Monoclinic Mg3ZnCd2S3Se3 from first principles

This crystal was derived from MgZnSSe (R3m; itself made from Zn2SSe by substitution) by replacing 66.7% of the Zn by Cd in an ordered pattern.

Structure relaxed by PBE in the program VASP. Relaxed separately: the machine-learned potential PET-MAD-S 1.6.

Computing times, on virtual CPUs of a shared server
Method | k-points | One run
PBE (VASP) | 5×5×4 | 3.2 min on 2 CPUs
PET-MAD-S 1.6 | n/a | under 1 s on 1 CPU
One run is the wall time to compute the 12-atom cell from scratch, at fixed geometry with those k-points, plus any analysis of its bands, orbitals and charges, which differs between methods.

The formation energy's elemental references include the S8 molecule.

data_Mg3ZnCd2S3Se3
_symmetry_space_group_name_H-M 'Cm'
_symmetry_Int_Tables_number 8
_cell_length_a 7.195
_cell_length_b 12.479
_cell_length_c 7.176
_cell_angle_alpha 90
_cell_angle_beta 109.46
_cell_angle_gamma 90
loop_
_atom_site_label
_atom_site_fract_x
_atom_site_fract_y
_atom_site_fract_z
Mg1 0.6685 0 0.0099
Mg2 0.1696 0.1622 0.009
S1 0.8091 0 0.374
S2 0.2828 0.1565 0.3726
Cd1 0.1649 0.3325 0.4922
Zn1 0.163 0 0.4879
Se1 0.293 0.3317 0.8855
Se2 0.2887 0 0.8594

Method | Band gap (eV) | Formation energy (eV/atom) | Volume per atom (Å³) | Bulk modulus (GPa)
PBE | 1.64 | −0.975 | 25.31 | n/a
PET-MAD-S 1.6 | n/a | −1.185 | 24.65 | 55

In PBE the gap is direct in this ordered cell; the valence edge is mainly Se p and S p; the conduction edge is mainly Cd s and S s.

At 0 K, PBE finds no imaginary vibration at the zone centre. Its PBE energy of mixing from MgZnSSe and MgCdSSe in the R3m structure is −4 meV/atom.